ScAgHf2O6 (I-42m)

ScAgHf2O6 was derived from ScAgTi2O6 (I-42m; itself made from CaTiO3 by substitution) by replacing Ti by Hf.

Structure relaxed by PBEsol in the program VASP. Also run on that structure: mBJ (VASP). Relaxed separately: the machine-learned potential PET-OMat-S.

Computing times, on virtual CPUs of a shared server
Method | k-points | One run
PBEsol (VASP) | 8×8×8 | 2.1 min on 2 CPUs
mBJ (VASP) | 8×8×8 | 4.8 min on 2 CPUs
PET-OMat-S | n/a | under 1 s on 1 CPU
One run is the wall time to compute the 10-atom cell from scratch, at fixed geometry with those k-points, plus any analysis of its bands, orbitals and charges, which differs between methods.

A machine-learned potential finds that this structure, once disturbed, distorts and gains at least 121 meV per atom.

The crystal is tetragonal (I-42m). Its primitive cell in extended XYZ format, in Å:
10
Lattice="-2.7203 2.7203 4.1041 2.7203 -2.7203 4.1041 2.7203 2.7203 -4.1041" pbc="T T T"
O 1.815 1.815 2.412
O 0.905 -0.905 1.693
O -0.905 0.905 1.693
O 0.905 0.905 6.516
O 0 2.72 0
O 2.72 0 0
Sc 0 0 0
Hf 2.72 0 2.052
Hf 0 2.72 2.052
Ag 0 0 4.104

Sc has 4 O at 2.12 Å.

Band gap (eV): PBEsol gives 1.88, mBJ gives 3.44
Formation energy (eV/atom): PBEsol gives −2.907
Volume per atom (Å³): PBEsol gives 12.15, PET-OMat-S gives 12.58
Harmonic-mean electron mass (m_e): PBEsol gives 0.425, mBJ gives 2.165

In PBEsol the gap is indirect; the valence edge is mainly O p and Ag d.

At 0 K, PET-OMat-S finds it unstable, with imaginary vibration at the zone centre (down to 231i cm⁻¹).